Computed properties of FeRu (C2/m)

FeRu was built from Ru (P63/mmc) by replacing 50% of the Ru by Fe in an ordered pattern.

PBEsol: plane-wave DFT (VASP), gave the structure
SevenNet-l3i5: machine-learned potential, relaxed for itself

Computing times, on virtual CPUs of a shared server
Method | k-points | One run
PBEsol (VASP) | 13×13×13 | 65 s on 8 CPUs
r2SCAN (VASP) | 13×13×13 | 7.4 min on 4 CPUs
SevenNet-l3i5 | n/a | under 1 s on 1 CPU
One run is the wall time to compute the 4-atom cell from scratch, at fixed geometry with those k-points, plus any analysis of its bands, orbitals and charges, which differs between methods.

The properties listed below are for a state with no moment on Fe. The plasma energy is the unscreened one, from the bands' slopes on the Fermi surface, which was sampled on a fine grid of its own, and not on the k-mesh. It is not the plasmon's energy, which is shifted by transitions between bands. Among metals that have been measured, Drude fits to optical data mostly come within 10% of such values for simple and noble metals. They are up to about 40% lower for transition metals and their compounds, and lower still for strongly correlated ones. The mean over directions is a root mean square. The product ρλ of resistivity and mean free path follows from the Fermi surface alone, which was sampled on a fine grid of its own, and not on the k-mesh. It assumes one mean free path λ for all electrons, and gives neither ρ nor λ by itself. The smaller it is, the less resistivity a thin film's or wire's surfaces add. As a guide to real films it is rough: among metals that have been measured, fits to resistivity against thickness match it for some, and are larger for most, at times tenfold. The mean over directions is a harmonic one.

The crystal is monoclinic (C2/m). Its primitive cell in JSON:
{"lattice_angstrom": [[-2.5958, 0.0, 0.0], [0.0, 4.4187, -0.0411], [1.2979, -2.1718, -4.053]], "species": ["Fe", "Fe", "Ru", "Ru"], "fractional": [[0.8703, 0.2035, 0.7407], [0.1297, 0.7965, 0.2593], [0.3791, 0.7061, 0.7581], [0.6209, 0.2939, 0.2419]]}

Formation energy (eV/atom): PBEsol gives 0.056, SevenNet-l3i5 gives 0.037
Volume per atom (Å³): PBEsol gives 11.68, SevenNet-l3i5 gives 12.26
Drude plasma energy (mean over directions), in eV: PBEsol gives 7.11
Resistivity times mean free path, ρλ (mean over directions), in 10⁻¹⁶ Ω m²: PBEsol gives 4.73

It has no band gap in PBEsol, and the states at the Fermi level are mainly Fe d and Ru d.

The measured lattice constant a is 2.633 Å (Raub and Plate, 1960; on samples of about this composition whose sites are disordered), while PBEsol gives 2.596 Å for the parent's cell size. The measured lattice constant c is 4.195 Å (Raub and Plate, 1960; on samples of about this composition whose sites are disordered), while PBEsol gives 4.074 Å for the parent's cell size.

At 0 K, SevenNet-l3i5 finds no imaginary vibration in a supercell of 64 atoms. In PBEsol it is unstable against its elements.